Relaxed structures: Hf3Ge2

In Hf3Ge2, one Ge atom in 12 was replaced by Al, As or Sn. All runs used one cell of 30 atoms, in which the atoms and the lattice relaxed.

Al substituting for Ge in Hf3Ge2 (P4/mbm), 1 in 12, relaxed in PBEsol (GPAW):
{"group": "Amm2", "cell": {"a": 10.958, "b": 10.078, "c": 10.041}, "sites": [["Al", "2a", 0, 0, 0.1267], ["Ge", "2a", 0, 0, 0.8739], ["Ge", "4c", 0.3311, 0, 0.13], ["Ge", "4c", 0.3333, 0, 0.8697], ["Ge", "4d", 0, 0.13, 0.5], ["Ge", "8f", 0.3346, 0.1297, 0.5], ["Hf", "2b", 0.5, 0, 0.3276], ["Hf", "2b", 0.5, 0, 0.6713], ["Hf", "4c", 0.1662, 0, 0.6714], ["Hf", "4c", 0.1665, 0, 0.3308], ["Hf", "4d", 0, 0.2494, 0.7502], ["Hf", "4e", 0.5, 0.1699, 0.0003], ["Hf", "8f", 0.1681, 0.1736, 0.9988], ["Hf", "8f", 0.334, 0.2498, 0.7502]]}

Al substituting for Ge in Hf3Ge2 (P4/mbm), 1 in 12, relaxed in PBE (CP2K):
{"group": "Amm2", "cell": {"a": 11.12, "b": 10.17, "c": 10.129}, "sites": [["Al", "2a", 0, 0, 0.127], ["Ge", "2a", 0, 0, 0.8732], ["Ge", "4c", 0.3315, 0, 0.1315], ["Ge", "4c", 0.3335, 0, 0.8683], ["Ge", "4d", 0, 0.1314, 0.5001], ["Ge", "8f", 0.3343, 0.131, 0.4999], ["Hf", "2b", 0.5, 0, 0.3287], ["Hf", "2b", 0.5, 0, 0.6703], ["Hf", "4c", 0.166, 0, 0.3308], ["Hf", "4c", 0.166, 0, 0.6708], ["Hf", "4d", 0, 0.2497, 0.7501], ["Hf", "4e", 0.5, 0.1695, 0.0005], ["Hf", "8f", 0.1681, 0.1725, 0.9991], ["Hf", "8f", 0.3338, 0.2498, 0.7501]]}

As substituting for Ge in Hf3Ge2 (P4/mbm), 1 in 12, relaxed in PBEsol (GPAW):
{"group": "Amm2", "cell": {"a": 10.956, "b": 10.015, "c": 10.062}, "sites": [["As", "2a", 0, 0, 0.133], ["Ge", "2a", 0, 0, 0.8649], ["Ge", "4c", 0.3335, 0, 0.8691], ["Ge", "4c", 0.3338, 0, 0.1309], ["Ge", "4d", 0, 0.1305, 0.5004], ["Ge", "8f", 0.3329, 0.1311, 0.4999], ["Hf", "2b", 0.5, 0, 0.3305], ["Hf", "2b", 0.5, 0, 0.6698], ["Hf", "4c", 0.167, 0, 0.3305], ["Hf", "4c", 0.1674, 0, 0.6693], ["Hf", "4d", 0, 0.2499, 0.2505], ["Hf", "4e", 0.5, 0.1703, 0.9999], ["Hf", "8f", 0.1661, 0.1684, 0.0003], ["Hf", "8f", 0.3329, 0.2499, 0.2499]]}

As substituting for Ge in Hf3Ge2 (P4/mbm), 1 in 12, relaxed in PBE (CP2K):
{"group": "Amm2", "cell": {"a": 11.135, "b": 10.099, "c": 10.148}, "sites": [["As", "2a", 0, 0, 0.1343], ["Ge", "2a", 0, 0, 0.8634], ["Ge", "4c", 0.3335, 0, 0.868], ["Ge", "4c", 0.3336, 0, 0.132], ["Ge", "4d", 0, 0.1317, 0.5003], ["Ge", "8f", 0.3329, 0.1322, 0.4999], ["Hf", "2b", 0.5, 0, 0.3312], ["Hf", "2b", 0.5, 0, 0.6692], ["Hf", "4c", 0.1671, 0, 0.3314], ["Hf", "4c", 0.1674, 0, 0.6686], ["Hf", "4d", 0, 0.2499, 0.2504], ["Hf", "4e", 0.5, 0.1695, 0], ["Hf", "8f", 0.1662, 0.1677, 0.0002], ["Hf", "8f", 0.3331, 0.2499, 0.2499]]}

Sn substituting for Ge in Hf3Ge2 (P4/mbm), 1 in 12, relaxed in PBEsol (GPAW):
{"group": "Amm2", "cell": {"a": 10.995, "b": 10.099, "c": 10.092}, "sites": [["Ge", "2a", 0, 0, 0.8658], ["Ge", "4c", 0.3314, 0, 0.1306], ["Ge", "4c", 0.3337, 0, 0.869], ["Ge", "4d", 0, 0.131, 0.5001], ["Ge", "8f", 0.3367, 0.1307, 0.5011], ["Hf", "2b", 0.5, 0, 0.3279], ["Hf", "2b", 0.5, 0, 0.6715], ["Hf", "4c", 0.1681, 0, 0.6693], ["Hf", "4c", 0.1715, 0, 0.3371], ["Hf", "4d", 0, 0.2456, 0.7518], ["Hf", "4e", 0.5, 0.168, 0.0003], ["Hf", "8f", 0.17, 0.1742, 0.9955], ["Hf", "8f", 0.3353, 0.2498, 0.2502], ["Sn", "2a", 0, 0, 0.1312]]}

Sn substituting for Ge in Hf3Ge2 (P4/mbm), 1 in 12, relaxed in PBE (CP2K):
{"group": "Amm2", "cell": {"a": 11.172, "b": 10.197, "c": 10.187}, "sites": [["Ge", "2a", 0, 0, 0.8641], ["Ge", "4c", 0.3315, 0, 0.1321], ["Ge", "4c", 0.3339, 0, 0.8677], ["Ge", "4d", 0, 0.1326, 0.5003], ["Ge", "8f", 0.3368, 0.132, 0.5011], ["Hf", "2b", 0.5, 0, 0.3287], ["Hf", "2b", 0.5, 0, 0.6706], ["Hf", "4c", 0.1684, 0, 0.6687], ["Hf", "4c", 0.1719, 0, 0.3385], ["Hf", "4d", 0, 0.2454, 0.7522], ["Hf", "4e", 0.5, 0.1671, 0.0003], ["Hf", "8f", 0.1707, 0.1738, 0.995], ["Hf", "8f", 0.336, 0.2498, 0.2502], ["Sn", "2a", 0, 0, 0.132]]}
